Relaxed structures: Ca2SiO4

In Ca2SiO4, one O atom in 20 (next to 2 Si) was replaced by H, S or Se. All runs used one cell of 35 atoms, in which the atoms and the lattice relaxed.

Ca2SiO4 (I4/mmm), relaxed in r2SCAN+rVV10:
{"group": "I4/mmm", "cell": {"a": 3.556, "c": 11.616}, "sites": [["Ca", "4e", 0, 0, 0.3536], ["O", "4c", 0, 0.5, 0], ["O", "4e", 0, 0, 0.1557], ["Si", "2a", 0, 0, 0]]}

Ca2SiO4 (I4/mmm), relaxed in PBE0:
{"group": "I4/mmm", "cell": {"a": 3.566, "c": 11.624}, "sites": [["Ca", "4e", 0, 0, 0.3541], ["O", "4c", 0, 0.5, 0], ["O", "4e", 0, 0, 0.155], ["Si", "2a", 0, 0, 0]]}

H substituting for O (next to 2 Si) in Ca2SiO4 (I4/mmm), 1 in 20, spin-polarized, relaxed in HSE06:
{"group": "C2/m", "cell": {"a": 11.289, "b": 11.655, "c": 7.998, "beta": 134.74}, "sites": [["Ca", "4h", 0, 0.3526, 0.5], ["Ca", "8j", 0.1006, 0.1454, 0.2991], ["Ca", "8j", 0.2009, 0.3541, 0.1017], ["H", "2a", 0, 0, 0], ["O", "2b", 0, 0.5, 0], ["O", "4h", 0, 0.1546, 0.5], ["O", "4i", 0.0951, 0, 0.7961], ["O", "4i", 0.1017, 0.5, 0.8043], ["O", "4i", 0.195, 0.5, 0.5921], ["O", "4i", 0.2011, 0, 0.6025], ["O", "8j", 0.0993, 0.3448, 0.2981], ["O", "8j", 0.2012, 0.157, 0.1023], ["Si", "2c", 0, 0, 0.5], ["Si", "4i", 0.0998, 0.5, 0.298], ["Si", "4i", 0.2068, 0, 0.105]]}

H substituting for O (next to 2 Si) in Ca2SiO4 (I4/mmm), 1 in 20, spin-polarized, relaxed in PBEsol:
{"group": "C2/m", "cell": {"a": 11.269, "b": 11.617, "c": 7.992, "beta": 134.73}, "sites": [["Ca", "4h", 0, 0.3523, 0.5], ["Ca", "8j", 0.1008, 0.1463, 0.2998], ["Ca", "8j", 0.2008, 0.3536, 0.1013], ["H", "2a", 0, 0, 0], ["O", "2b", 0, 0.5, 0], ["O", "4h", 0, 0.1559, 0.5], ["O", "4i", 0.0942, 0, 0.7964], ["O", "4i", 0.1013, 0.5, 0.8035], ["O", "4i", 0.1967, 0.5, 0.5935], ["O", "4i", 0.2013, 0, 0.6039], ["O", "8j", 0.0995, 0.3436, 0.2983], ["O", "8j", 0.2001, 0.1577, 0.1016], ["Si", "2c", 0, 0, 0.5], ["Si", "4i", 0.0999, 0.5, 0.2979], ["Si", "4i", 0.2059, 0, 0.1046]]}

H substituting for O (next to 2 Si) in Ca2SiO4 (I4/mmm), 1 in 20, spin-polarized, relaxed in r2SCAN:
{"group": "C2/m", "cell": {"a": 11.286, "b": 11.67, "c": 7.996, "beta": 134.74}, "sites": [["Ca", "4g", 0, 0.1477, 0], ["Ca", "8j", 0.1005, 0.3543, 0.799], ["Ca", "8j", 0.2009, 0.1463, 0.6017], ["H", "2d", 0, 0.5, 0.5], ["O", "2c", 0, 0, 0.5], ["O", "4g", 0, 0.345, 0], ["O", "4i", 0.0952, 0.5, 0.2963], ["O", "4i", 0.1016, 0, 0.3041], ["O", "4i", 0.1951, 0, 0.0922], ["O", "4i", 0.2011, 0.5, 0.1026], ["O", "8j", 0.0993, 0.1556, 0.7982], ["O", "8j", 0.201, 0.3427, 0.6021], ["Si", "2b", 0, 0.5, 0], ["Si", "4i", 0.0998, 0, 0.798], ["Si", "4i", 0.2068, 0.5, 0.6049]]}

H substituting for O (next to 2 Si) in Ca2SiO4 (I4/mmm), 1 in 20, spin-polarized, relaxed in r2SCAN+rVV10:
{"group": "C2/m", "cell": {"a": 11.251, "b": 11.647, "c": 7.973, "beta": 134.75}, "sites": [["Ca", "4h", 0, 0.3522, 0.5], ["Ca", "8j", 0.1005, 0.1459, 0.2989], ["Ca", "8j", 0.2009, 0.3536, 0.1016], ["H", "2a", 0, 0, 0], ["O", "2b", 0, 0.5, 0], ["O", "4h", 0, 0.1553, 0.5], ["O", "4i", 0.0954, 0, 0.7964], ["O", "4i", 0.1014, 0.5, 0.8038], ["O", "4i", 0.1954, 0.5, 0.5927], ["O", "4i", 0.201, 0, 0.6025], ["O", "8j", 0.0994, 0.3441, 0.2982], ["O", "8j", 0.2009, 0.1576, 0.102], ["Si", "2c", 0, 0, 0.5], ["Si", "4i", 0.0998, 0.5, 0.298], ["Si", "4i", 0.2066, 0, 0.1048]]}

H substituting for O (next to 2 Si) in Ca2SiO4 (I4/mmm), 1 in 20, spin-polarized, relaxed in PBE0:
{"group": "C2/m", "cell": {"a": 11.286, "b": 11.655, "c": 7.996, "beta": 134.74}, "sites": [["Ca", "4g", 0, 0.1474, 0], ["Ca", "8j", 0.1006, 0.3546, 0.7991], ["Ca", "8j", 0.2008, 0.146, 0.6016], ["H", "2d", 0, 0.5, 0.5], ["O", "2c", 0, 0, 0.5], ["O", "4g", 0, 0.3453, 0], ["O", "4i", 0.0951, 0.5, 0.296], ["O", "4i", 0.1017, 0, 0.3043], ["O", "4i", 0.1949, 0, 0.092], ["O", "4i", 0.2011, 0.5, 0.1025], ["O", "8j", 0.0993, 0.1552, 0.7981], ["O", "8j", 0.2012, 0.3429, 0.6023], ["Si", "2b", 0, 0.5, 0], ["Si", "4i", 0.0998, 0, 0.7981], ["Si", "4i", 0.2068, 0.5, 0.605]]}

S substituting for O (next to 2 Si) in Ca2SiO4 (I4/mmm), 1 in 20, relaxed in HSE06:
{"group": "C2/m", "cell": {"a": 11.436, "b": 11.582, "c": 8.136, "beta": 133.25}, "sites": [["Ca", "4g", 0, 0.1464, 0], ["Ca", "8j", 0.1037, 0.3506, 0.3851], ["Ca", "8j", 0.1985, 0.1473, 0.7966], ["O", "2c", 0, 0, 0.5], ["O", "4g", 0, 0.3464, 0], ["O", "4i", 0.092, 0, 0.8779], ["O", "4i", 0.114, 0.5, 0.9276], ["O", "4i", 0.1798, 0, 0.2707], ["O", "4i", 0.1981, 0.5, 0.31], ["O", "8j", 0.1054, 0.1552, 0.408], ["O", "8j", 0.2258, 0.3458, 0.8405], ["S", "2d", 0, 0.5, 0.5], ["Si", "2b", 0, 0.5, 0], ["Si", "4i", 0.1012, 0, 0.4007], ["Si", "4i", 0.2304, 0.5, 0.8461]]}

S substituting for O (next to 2 Si) in Ca2SiO4 (I4/mmm), 1 in 20, relaxed in PBEsol:
{"group": "C2/m", "cell": {"a": 11.422, "b": 11.55, "c": 8.125, "beta": 133.29}, "sites": [["Ca", "4g", 0, 0.1467, 0], ["Ca", "8j", 0.1037, 0.3502, 0.3856], ["Ca", "8j", 0.1987, 0.1478, 0.7969], ["O", "2c", 0, 0, 0.5], ["O", "4g", 0, 0.3452, 0], ["O", "4i", 0.0918, 0, 0.8778], ["O", "4i", 0.1142, 0.5, 0.9272], ["O", "4i", 0.1802, 0, 0.2712], ["O", "4i", 0.1974, 0.5, 0.3089], ["O", "8j", 0.1059, 0.1562, 0.4086], ["O", "8j", 0.2255, 0.3444, 0.84], ["S", "2d", 0, 0.5, 0.5], ["Si", "2b", 0, 0.5, 0], ["Si", "4i", 0.1016, 0, 0.4016], ["Si", "4i", 0.2298, 0.5, 0.8453]]}

S substituting for O (next to 2 Si) in Ca2SiO4 (I4/mmm), 1 in 20, relaxed in r2SCAN:
{"group": "C2/m", "cell": {"a": 11.427, "b": 11.609, "c": 8.129, "beta": 133.26}, "sites": [["Ca", "4h", 0, 0.3531, 0.5], ["Ca", "8j", 0.1034, 0.1498, 0.8856], ["Ca", "8j", 0.1986, 0.3524, 0.2964], ["O", "2b", 0, 0.5, 0], ["O", "4h", 0, 0.1538, 0.5], ["O", "4i", 0.0922, 0.5, 0.3784], ["O", "4i", 0.1142, 0, 0.4278], ["O", "4i", 0.1798, 0.5, 0.7705], ["O", "4i", 0.198, 0, 0.8101], ["O", "8j", 0.1051, 0.3446, 0.9073], ["O", "8j", 0.2252, 0.1547, 0.3396], ["S", "2a", 0, 0, 0], ["Si", "2c", 0, 0, 0.5], ["Si", "4i", 0.1011, 0.5, 0.9006], ["Si", "4i", 0.2301, 0, 0.3456]]}

S substituting for O (next to 2 Si) in Ca2SiO4 (I4/mmm), 1 in 20, relaxed in r2SCAN+rVV10:
{"group": "C2/m", "cell": {"a": 11.385, "b": 11.596, "c": 8.099, "beta": 133.26}, "sites": [["Ca", "4h", 0, 0.3529, 0.5], ["Ca", "8j", 0.1033, 0.1501, 0.886], ["Ca", "8j", 0.1985, 0.3523, 0.2961], ["O", "2b", 0, 0.5, 0], ["O", "4h", 0, 0.1541, 0.5], ["O", "4i", 0.0922, 0.5, 0.3786], ["O", "4i", 0.1143, 0, 0.4277], ["O", "4i", 0.1801, 0.5, 0.771], ["O", "4i", 0.1978, 0, 0.8098], ["O", "8j", 0.1049, 0.3444, 0.9072], ["O", "8j", 0.2246, 0.1552, 0.3386], ["S", "2a", 0, 0, 0], ["Si", "2c", 0, 0, 0.5], ["Si", "4i", 0.1013, 0.5, 0.9008], ["Si", "4i", 0.2298, 0, 0.3453]]}

S substituting for O (next to 2 Si) in Ca2SiO4 (I4/mmm), 1 in 20, relaxed in PBE0:
{"group": "C2/m", "cell": {"a": 11.433, "b": 11.582, "c": 8.134, "beta": 133.25}, "sites": [["Ca", "4g", 0, 0.1464, 0], ["Ca", "8j", 0.1036, 0.3505, 0.3851], ["Ca", "8j", 0.1985, 0.1474, 0.7966], ["O", "2c", 0, 0, 0.5], ["O", "4g", 0, 0.3464, 0], ["O", "4i", 0.092, 0, 0.878], ["O", "4i", 0.1139, 0.5, 0.9276], ["O", "4i", 0.1798, 0, 0.2707], ["O", "4i", 0.1981, 0.5, 0.31], ["O", "8j", 0.1054, 0.1553, 0.408], ["O", "8j", 0.2257, 0.3458, 0.8404], ["S", "2d", 0, 0.5, 0.5], ["Si", "2b", 0, 0.5, 0], ["Si", "4i", 0.1012, 0, 0.4007], ["Si", "4i", 0.2304, 0.5, 0.8461]]}

Se substituting for O (next to 2 Si) in Ca2SiO4 (I4/mmm), 1 in 20, relaxed in HSE06:
35
Lattice="-7.4236 -3.775 -0.0003 3.7108 -7.5469 0.0001 -5.5669 1.886 5.7374" pbc="T T T"
O -0.045 -9.424 0.016
O 1.803 -7.682 0.04
Si -0.006 -7.551 0.028
O -1.817 -7.413 0.044
O 0.031 -5.669 0.016
Si -3.722 -3.799 0.094
Si -0.001 -3.748 0.093
O -1.862 -3.773 0.212
O -3.617 -5.579 0.332
O -0.106 -1.968 0.331
Ca -5.496 -9.489 1.534
Ca -5.652 -1.835 1.536
Ca -5.573 -5.662 1.633
O -3.779 -7.714 1.684
O -7.37 -3.609 1.683
O -0.005 -7.548 1.775
Ca -1.702 -5.67 1.769
O 0.143 -3.961 1.809
O -3.869 -3.585 1.809
Ca -2.019 -1.878 1.77
Ca -6.864 -7.624 3.925
Ca -4.284 -3.701 3.926
O -1.909 -6.28 3.989
O -5.575 -5.662 3.962
O -9.235 -5.042 3.99
O -9.142 -1.922 4.046
O -5.717 -1.853 4.045
Ca -3.716 -0.001 4.043
Ca -3.675 -7.672 4.109
Ca -7.471 -3.649 4.11
Se -9.285 -7.549 4.875
Si -9.23 -5.387 5.713
O -11.089 -2.073 5.668
O -3.77 -1.703 5.667
Si -5.624 1.611 5.713

Se substituting for O (next to 2 Si) in Ca2SiO4 (I4/mmm), 1 in 20, relaxed in PBEsol:
35
Lattice="-7.4038 -3.7627 -0.0001 3.7032 -7.5269 0.0001 -5.5534 1.8821 5.7245" pbc="T T T"
O -0.037 -9.407 0.016
O 1.802 -7.657 0.045
Si -0.004 -7.526 0.029
O -1.811 -7.397 0.043
O 0.028 -5.647 0.017
Si -3.709 -3.78 0.089
Si -0.004 -3.744 0.09
O -1.856 -3.763 0.203
O -3.608 -5.562 0.335
O -0.104 -1.963 0.336
Ca -5.477 -9.465 1.548
Ca -5.639 -1.824 1.548
Ca -5.557 -5.644 1.638
O -3.768 -7.698 1.703
O -7.347 -3.59 1.704
O -0.005 -7.527 1.784
Ca -1.701 -5.658 1.767
O 0.145 -3.953 1.815
O -3.857 -3.574 1.815
Ca -2.012 -1.868 1.767
Ca -6.845 -7.597 3.915
O -5.557 -5.645 3.94
Ca -4.272 -3.691 3.915
O -1.903 -6.26 3.962
O -9.213 -5.029 3.961
O -9.126 -1.921 4.017
O -5.694 -1.841 4.018
Ca -3.707 0.001 4.029
Ca -3.66 -7.645 4.091
Ca -7.456 -3.643 4.091
Se -9.261 -7.526 4.854
Si -9.224 -5.378 5.702
O -11.073 -2.065 5.656
O -3.746 -1.697 5.656
Si -5.594 1.617 5.703

Se substituting for O (next to 2 Si) in Ca2SiO4 (I4/mmm), 1 in 20, relaxed in r2SCAN:
35
Lattice="-7.4064 -3.7735 0.0002 3.7035 -7.5465 0.0001 -5.555 1.8864 5.7469" pbc="T T T"
O -0.046 -9.435 0.02
O 1.799 -7.685 0.044
Si -0.005 -7.545 0.031
O -1.81 -7.411 0.043
O 0.034 -5.664 0.019
Si -3.713 -3.795 0.088
Si -0.002 -3.748 0.088
O -1.856 -3.772 0.19
O -3.611 -5.577 0.313
O -0.101 -1.969 0.317
Ca -5.488 -9.491 1.556
Ca -5.558 -5.661 1.645
Ca -5.632 -1.826 1.558
O -3.765 -7.694 1.702
O -7.355 -3.624 1.703
O -0.007 -7.548 1.782
Ca -1.715 -5.665 1.774
O 0.129 -3.948 1.813
O -3.843 -3.602 1.814
Ca -2 -1.88 1.773
Ca -6.858 -7.614 3.93
Ca -4.265 -3.702 3.93
O -1.905 -6.269 3.988
O -5.559 -5.661 3.969
O -9.215 -5.053 3.987
O -9.135 -1.924 4.037
O -5.692 -1.848 4.038
Ca -3.708 0 4.047
Ca -3.671 -7.663 4.11
Ca -7.451 -3.654 4.109
Se -9.264 -7.548 4.906
Si -9.217 -5.385 5.723
O -11.071 -2.073 5.686
O -3.756 -1.703 5.684
Si -5.603 1.611 5.725

Se substituting for O (next to 2 Si) in Ca2SiO4 (I4/mmm), 1 in 20, relaxed in r2SCAN+rVV10:
35
Lattice="-7.3779 -3.7606 0 3.6886 -7.5194 0 -5.5333 1.8794 5.7399" pbc="T T T"
O -0.043 -9.403 0.019
O 1.791 -7.656 0.044
Si -0.005 -7.516 0.034
O -1.803 -7.38 0.046
O 0.036 -5.637 0.021
Si -3.696 -3.78 0.083
Si -0.003 -3.741 0.083
O -1.85 -3.763 0.175
O -3.604 -5.555 0.302
O -0.1 -1.964 0.302
Ca -5.469 -9.46 1.566
Ca -5.541 -5.639 1.647
Ca -5.605 -1.821 1.563
O -3.751 -7.658 1.711
O -7.328 -3.624 1.711
O -0.006 -7.52 1.785
Ca -1.721 -5.643 1.773
O 0.118 -3.924 1.813
O -3.818 -3.595 1.813
Ca -1.981 -1.878 1.774
Ca -6.836 -7.588 3.924
Ca -4.241 -3.694 3.923
O -1.899 -6.236 3.977
O -5.54 -5.639 3.963
O -9.18 -5.044 3.977
O -9.105 -1.921 4.02
O -5.662 -1.842 4.022
Ca -3.693 0.001 4.044
Ca -3.659 -7.634 4.1
Ca -7.419 -3.647 4.099
Se -9.228 -7.52 4.912
Si -9.187 -5.367 5.719
O -11.03 -2.059 5.683
O -3.738 -1.7 5.682
Si -5.581 1.607 5.719

Se substituting for O (next to 2 Si) in Ca2SiO4 (I4/mmm), 1 in 20, relaxed in PBE0:
35
Lattice="-7.4257 -3.7747 -0.0001 3.7107 -7.5441 0.0001 -5.5681 1.8847 5.7353" pbc="T T T"
O -0.046 -9.419 0.017
O 1.804 -7.678 0.041
Si -0.007 -7.549 0.029
O -1.818 -7.413 0.043
O 0.028 -5.668 0.016
Si -3.723 -3.8 0.094
Si -0.001 -3.746 0.093
O -1.864 -3.771 0.211
O -3.618 -5.579 0.333
O -0.106 -1.967 0.331
Ca -5.5 -9.485 1.534
Ca -5.654 -1.837 1.537
Ca -5.575 -5.663 1.632
O -3.781 -7.712 1.683
O -7.372 -3.608 1.683
O -0.006 -7.544 1.775
Ca -1.702 -5.665 1.771
O 0.141 -3.96 1.809
O -3.867 -3.585 1.809
Ca -2.02 -1.879 1.771
Ca -6.866 -7.622 3.924
Ca -4.286 -3.701 3.925
O -1.911 -6.278 3.987
O -5.576 -5.661 3.959
O -9.238 -5.042 3.988
O -9.143 -1.922 4.044
O -5.72 -1.853 4.041
Ca -3.717 -0.002 4.042
Ca -3.677 -7.67 4.107
Ca -7.472 -3.649 4.107
Se -9.288 -7.547 4.873
Si -9.228 -5.387 5.712
O -11.089 -2.072 5.666
O -3.775 -1.706 5.665
Si -5.629 1.611 5.711
